Relaxed structures: Al2SiO5

In Al2SiO5, one Si atom in 4 was replaced by Cr or As. All runs used one cell of 32 atoms, in which the atoms and the lattice relaxed.

Cr substituting for Si in Al2SiO5 (Pnnm), 1 in 4, spin-polarized, relaxed in HSE06:
32
Lattice="0 0 5.592 7.8058 0.0816 0 0.0829 7.9809 0" pbc="T T T"
O 0.606 1.085 0
Si 5.893 2.048 0
Al 1.035 2.829 0
O 4.507 2.919 0
O 7.005 3.216 0
O 0.801 4.654 0
O 3.332 5.065 0
Al 6.833 5.115 0
Cr 1.767 6.077 0
O 7.527 6.89 0
O 6.025 1.096 1.327
Al 0.036 0.028 1.381
Al 3.862 4.015 1.434
O 1.849 7.048 1.446
O 2.125 2.919 1.46
O 5.817 5.165 1.462
O 3.138 0.849 2.796
O 0.588 1.157 2.796
Al 4.937 1.168 2.796
Si 2.001 1.995 2.796
O 4.523 2.954 2.796
O 3.347 5.129 2.796
Si 5.936 6.079 2.796
Al 3.024 6.919 2.796
O 7.296 7.011 2.796
O 4.804 7.238 2.796
O 2.125 2.919 4.132
O 5.817 5.165 4.13
O 1.849 7.048 4.146
Al 0.036 0.028 4.211
Al 3.862 4.015 4.157
O 6.025 1.096 4.265

Cr substituting for Si in Al2SiO5 (Pnnm), 1 in 4, spin-polarized, relaxed in PBEsol:
32
Lattice="0 0 5.617 7.8037 0.073 0 0.0738 7.9975 0" pbc="T T T"
O 0.605 1.087 0
Si 5.893 2.038 0
Al 1.042 2.834 0
O 4.498 2.914 0
O 7.004 3.219 0
O 0.803 4.662 0
O 3.332 5.084 0
Al 6.822 5.117 0
Cr 1.762 6.097 0
O 7.504 6.892 0
O 6.027 1.079 1.334
Al 0.03 0.027 1.387
Al 3.872 4.028 1.44
O 2.13 2.934 1.465
O 5.788 5.15 1.465
O 1.834 7.072 1.454
O 3.135 0.844 2.809
O 0.575 1.167 2.809
Al 4.938 1.166 2.809
Si 2 2.006 2.809
O 4.53 2.956 2.809
O 3.342 5.14 2.809
Si 5.917 6.073 2.809
Al 3.012 6.93 2.809
O 7.291 6.999 2.809
O 4.796 7.252 2.809
Al 0.03 0.027 4.23
O 2.13 2.934 4.152
Al 3.872 4.028 4.177
O 5.788 5.15 4.152
O 1.834 7.072 4.163
O 6.027 1.079 4.283

Cr substituting for Si in Al2SiO5 (Pnnm), 1 in 4, spin-polarized, relaxed in r2SCAN:
32
Lattice="0 0 5.597 7.8007 0.0753 0 0.0763 7.9824 0" pbc="T T T"
O 0.609 1.083 0
Si 5.884 2.039 0
Al 1.036 2.828 0
O 4.497 2.909 0
O 6.997 3.208 0
O 0.798 4.652 0
O 3.341 5.07 0
Al 6.822 5.11 0
Cr 1.77 6.08 0
O 7.499 6.886 0
O 6.021 1.085 1.328
Al 0.032 0.027 1.381
Al 3.868 4.017 1.437
O 2.125 2.921 1.461
O 5.797 5.152 1.463
O 1.839 7.06 1.452
O 3.134 0.851 2.798
O 0.579 1.161 2.798
Al 4.934 1.165 2.798
Si 1.994 1.998 2.798
O 4.533 2.954 2.798
O 3.335 5.128 2.798
Si 5.925 6.07 2.798
Al 3.017 6.919 2.798
O 7.289 6.995 2.798
O 4.797 7.234 2.798
O 2.125 2.921 4.136
O 5.797 5.152 4.134
O 1.839 7.06 4.145
Al 0.032 0.027 4.216
Al 3.868 4.017 4.16
O 6.021 1.085 4.269

As substituting for Si in Al2SiO5 (Pnnm), 1 in 4, spin-polarized, relaxed in HSE06:
32
Lattice="0 0 5.6145 7.8135 -0.0984 0 -0.0997 7.9207 0" pbc="T T T"
O 0.555 1.102 0
Si 5.919 1.92 0
O 4.514 2.745 0
Al 1.028 2.869 0
O 7.026 3.118 0
O 0.812 4.808 0
O 3.328 4.78 0
Al 6.756 4.999 0
As 2.031 6.057 0
O 7.078 6.765 0
O 6.016 0.995 1.346
Al 7.742 -0.069 1.365
O 2.106 2.847 1.469
Al 3.9 3.845 1.459
O 5.646 4.938 1.466
O 1.531 6.874 1.491
O 3.093 0.749 2.807
Al 4.918 1.03 2.807
O 0.55 1.109 2.807
Si 1.965 1.919 2.807
O 4.505 2.797 2.807
O 3.274 4.989 2.807
Si 5.696 5.873 2.807
Al 2.781 6.779 2.807
O 7.04 6.8 2.807
O 4.583 7.068 2.807
O 2.106 2.847 4.146
O 5.646 4.938 4.148
O 1.531 6.874 4.123
Al 7.742 -0.069 4.25
Al 3.9 3.845 4.155
O 6.016 0.995 4.268

As substituting for Si in Al2SiO5 (Pnnm), 1 in 4, spin-polarized, relaxed in PBEsol:
32
Lattice="0 0 5.6405 7.8304 -0.0996 0 -0.1008 7.9466 0" pbc="T T T"
O 0.553 1.108 0
Si 5.933 1.918 0
O 4.516 2.744 0
Al 1.031 2.878 0
O 7.038 3.129 0
O 0.804 4.81 0
O 3.359 4.806 0
Al 6.765 5.013 0
As 2.025 6.077 0
O 7.092 6.785 0
Al 7.756 -0.069 1.372
O 6.032 0.987 1.355
O 2.117 2.865 1.473
Al 3.912 3.856 1.466
O 5.656 4.943 1.472
O 1.525 6.913 1.508
O 3.102 0.75 2.82
Al 4.931 1.033 2.82
O 0.543 1.123 2.82
Si 1.972 1.931 2.82
O 4.52 2.804 2.82
O 3.286 5.007 2.82
Si 5.703 5.885 2.82
Al 2.787 6.801 2.82
O 7.058 6.816 2.82
O 4.593 7.095 2.82
O 1.525 6.913 4.133
O 2.117 2.865 4.167
Al 3.912 3.856 4.175
O 5.656 4.943 4.169
Al 7.756 -0.069 4.268
O 6.032 0.987 4.286

As substituting for Si in Al2SiO5 (Pnnm), 1 in 4, spin-polarized, relaxed in r2SCAN:
32
Lattice="0 0 5.6179 7.816 -0.0983 0 -0.0996 7.9227 0" pbc="T T T"
O 0.565 1.1 0
Si 5.915 1.919 0
O 4.508 2.741 0
Al 1.029 2.87 0
O 7.025 3.116 0
O 0.813 4.808 0
O 3.339 4.788 0
Al 6.758 5 0
As 2.037 6.065 0
O 7.075 6.768 0
O 6.019 0.992 1.347
Al 7.745 -0.069 1.365
O 2.109 2.85 1.469
Al 3.9 3.846 1.461
O 5.647 4.936 1.467
O 1.526 6.88 1.497
O 3.093 0.75 2.809
Al 4.92 1.029 2.809
O 0.545 1.115 2.809
Si 1.963 1.922 2.809
O 4.513 2.799 2.809
O 3.265 4.988 2.809
Si 5.704 5.873 2.809
Al 2.783 6.78 2.809
O 7.048 6.8 2.809
O 4.587 7.067 2.809
O 2.109 2.85 4.149
O 1.526 6.88 4.12
Al 3.9 3.846 4.157
O 5.647 4.936 4.151
Al 7.745 -0.069 4.253
O 6.019 0.992 4.271
